Monoclinic Mo3SSe5 from first principles

The starting structure is that of MoSe2 (R3m), with 1/6 of the Se replaced by S in one ordered arrangement.

Method
We optimised the atoms and lattice with plane-wave PBE+D3(BJ) in our DFT code, keeping the symmetry. We then ran the hybrid HSE06@PBE (GPAW) and GLLB-SC (GPAW) on the result.

Computing times, on virtual CPUs of a shared Intel Xeon (Granite Rapids) server
Method | k-points | One run
PBE+D3(BJ) (our DFT code) | 9×9×3 | not given
GLLB-SC (GPAW) | 9×9×3 | 8 min on 2 CPUs
HSE06@PBE (GPAW) | 5×5×2 | 16 min on 2 CPUs
One run is the wall time to compute the 9-atom cell from scratch, at fixed geometry with those k-points, plus any analysis of its bands, orbitals and charges, which differs between methods.

The formation energy's elemental references include the S8 molecule.

Properties
Method | Band gap (eV) | Formation energy (eV/atom) | Volume per atom (Å³) | Harmonic-mean hole mass (m_e)
PBE+D3(BJ) | 0.74 | −0.734 | 19.31 | 0.86
HSE06@PBE | 1.18 | n/a | n/a | n/a
GLLB-SC | 1.17 | n/a | n/a | 0.95

In PBE+D3(BJ) the gap is indirect; the valence edge is mainly Mo d; the conduction edge is mainly Mo d.

Structure
The crystal is monoclinic (Cm). Its primitive cell in extended XYZ format, in Å:
9
Lattice="6.3628 -1.6304 0.0529 6.3628 1.6304 0.0529 -5.2011 0 8.3327" pbc="T T T"
S 5.496 0 4.916
Se 2.666 0 7.22
Se -0.656 0 7.665
Se 8.692 0 4.487
Se 1.889 0 1.636
Se 11.307 0 2.229
Mo 7.244 0 6.554
Mo 0.515 0 3.753
Mo 6.463 0 0.987